Relaxed structures: Si5C7

Hydrostatic pressure was applied to Si5C7. The atoms and the lattice relaxed at each pressure.

Si5C7 (Amm2), unstable to distortion according to a learned potential, relaxed in LDA (CP2K):
{"group": "Amm2", "cell": {"a": 6.743, "b": 2.802, "c": 16.166}, "sites": [["C", "2a", 0, 0, 0.3058], ["C", "2a", 0, 0, 0.6392], ["C", "2a", 0, 0, 0.9725], ["C", "2b", 0.5, 0, 0.0182], ["C", "2b", 0.5, 0, 0.3899], ["C", "2b", 0.5, 0, 0.5582], ["C", "2b", 0.5, 0, 0.9297], ["Si", "2a", 0, 0, 0.0791], ["Si", "2a", 0, 0, 0.4132], ["Si", "2a", 0, 0, 0.7462], ["Si", "2b", 0.5, 0, 0.2767], ["Si", "2b", 0.5, 0, 0.6711]]}

Si5C7 (Amm2), at 0.5 GPa, relaxed in rev-vdW-DF2 (VASP):
{"group": "Amm2", "cell": {"a": 6.721, "b": 2.833, "c": 16.362}, "sites": [["C", "2a", 0, 0, 0.306], ["C", "2a", 0, 0, 0.6395], ["C", "2a", 0, 0, 0.9728], ["C", "2b", 0.5, 0, 0.0177], ["C", "2b", 0.5, 0, 0.3898], ["C", "2b", 0.5, 0, 0.5578], ["C", "2b", 0.5, 0, 0.9298], ["Si", "2a", 0, 0, 0.0792], ["Si", "2a", 0, 0, 0.4135], ["Si", "2a", 0, 0, 0.7465], ["Si", "2b", 0.5, 0, 0.2767], ["Si", "2b", 0.5, 0, 0.6707]]}

Si5C7 (Amm2), at 0.5 GPa, relaxed in LDA (CP2K):
{"group": "Amm2", "cell": {"a": 6.621, "b": 2.799, "c": 16.167}, "sites": [["C", "2a", 0, 0, 0.0279], ["C", "2a", 0, 0, 0.3612], ["C", "2a", 0, 0, 0.6946], ["C", "2b", 0.5, 0, 0.0698], ["C", "2b", 0.5, 0, 0.4415], ["C", "2b", 0.5, 0, 0.6096], ["C", "2b", 0.5, 0, 0.9813], ["Si", "2a", 0, 0, 0.2543], ["Si", "2a", 0, 0, 0.5872], ["Si", "2a", 0, 0, 0.9214], ["Si", "2b", 0.5, 0, 0.3285], ["Si", "2b", 0.5, 0, 0.7228]]}

Si5C7 (Amm2), at 1 GPa, relaxed in rev-vdW-DF2 (VASP):
{"group": "Amm2", "cell": {"a": 6.619, "b": 2.829, "c": 16.364}, "sites": [["C", "2a", 0, 0, 0.0275], ["C", "2a", 0, 0, 0.3608], ["C", "2a", 0, 0, 0.6942], ["C", "2b", 0.5, 0, 0.0698], ["C", "2b", 0.5, 0, 0.442], ["C", "2b", 0.5, 0, 0.6098], ["C", "2b", 0.5, 0, 0.982], ["Si", "2a", 0, 0, 0.2539], ["Si", "2a", 0, 0, 0.5868], ["Si", "2a", 0, 0, 0.9212], ["Si", "2b", 0.5, 0, 0.329], ["Si", "2b", 0.5, 0, 0.7229]]}

Si5C7 (Amm2), at 1 GPa, relaxed in LDA (CP2K):
{"group": "Amm2", "cell": {"a": 6.518, "b": 2.795, "c": 16.169}, "sites": [["C", "2a", 0, 0, 0.0282], ["C", "2a", 0, 0, 0.3615], ["C", "2a", 0, 0, 0.6949], ["C", "2b", 0.5, 0, 0.0695], ["C", "2b", 0.5, 0, 0.4412], ["C", "2b", 0.5, 0, 0.6092], ["C", "2b", 0.5, 0, 0.981], ["Si", "2a", 0, 0, 0.2546], ["Si", "2a", 0, 0, 0.5875], ["Si", "2a", 0, 0, 0.9219], ["Si", "2b", 0.5, 0, 0.3282], ["Si", "2b", 0.5, 0, 0.7224]]}

Si5C7 (Amm2), at 1.5 GPa, relaxed in rev-vdW-DF2 (VASP):
{"group": "Amm2", "cell": {"a": 6.528, "b": 2.826, "c": 16.365}, "sites": [["C", "2a", 0, 0, 0.0277], ["C", "2a", 0, 0, 0.361], ["C", "2a", 0, 0, 0.6944], ["C", "2b", 0.5, 0, 0.0696], ["C", "2b", 0.5, 0, 0.4418], ["C", "2b", 0.5, 0, 0.6095], ["C", "2b", 0.5, 0, 0.9818], ["Si", "2a", 0, 0, 0.2542], ["Si", "2a", 0, 0, 0.587], ["Si", "2a", 0, 0, 0.9215], ["Si", "2b", 0.5, 0, 0.3289], ["Si", "2b", 0.5, 0, 0.7227]]}

Si5C7 (Amm2), at 1.5 GPa, relaxed in LDA (CP2K):
{"group": "Amm2", "cell": {"a": 6.413, "b": 2.792, "c": 16.173}, "sites": [["C", "2a", 0, 0, 0.0285], ["C", "2a", 0, 0, 0.3618], ["C", "2a", 0, 0, 0.6952], ["C", "2b", 0.5, 0, 0.0691], ["C", "2b", 0.5, 0, 0.4409], ["C", "2b", 0.5, 0, 0.6087], ["C", "2b", 0.5, 0, 0.9806], ["Si", "2a", 0, 0, 0.255], ["Si", "2a", 0, 0, 0.5878], ["Si", "2a", 0, 0, 0.9223], ["Si", "2b", 0.5, 0, 0.3279], ["Si", "2b", 0.5, 0, 0.7221]]}

Si5C7 (Amm2), at 2 GPa, relaxed in rev-vdW-DF2 (VASP):
{"group": "Amm2", "cell": {"a": 6.441, "b": 2.823, "c": 16.367}, "sites": [["C", "2a", 0, 0, 0.028], ["C", "2a", 0, 0, 0.3613], ["C", "2a", 0, 0, 0.6947], ["C", "2b", 0.5, 0, 0.0693], ["C", "2b", 0.5, 0, 0.4416], ["C", "2b", 0.5, 0, 0.6091], ["C", "2b", 0.5, 0, 0.9815], ["Si", "2a", 0, 0, 0.2545], ["Si", "2a", 0, 0, 0.5872], ["Si", "2a", 0, 0, 0.9219], ["Si", "2b", 0.5, 0, 0.3286], ["Si", "2b", 0.5, 0, 0.7224]]}

Si5C7 (Amm2), at 2 GPa, relaxed in LDA (CP2K):
{"group": "Amm2", "cell": {"a": 6.307, "b": 2.789, "c": 16.179}, "sites": [["C", "2a", 0, 0, 0.3045], ["C", "2a", 0, 0, 0.6378], ["C", "2a", 0, 0, 0.9712], ["C", "2b", 0.5, 0, 0.0197], ["C", "2b", 0.5, 0, 0.3917], ["C", "2b", 0.5, 0, 0.5593], ["C", "2b", 0.5, 0, 0.9313], ["Si", "2a", 0, 0, 0.0772], ["Si", "2a", 0, 0, 0.4119], ["Si", "2a", 0, 0, 0.7446], ["Si", "2b", 0.5, 0, 0.2784], ["Si", "2b", 0.5, 0, 0.6724]]}
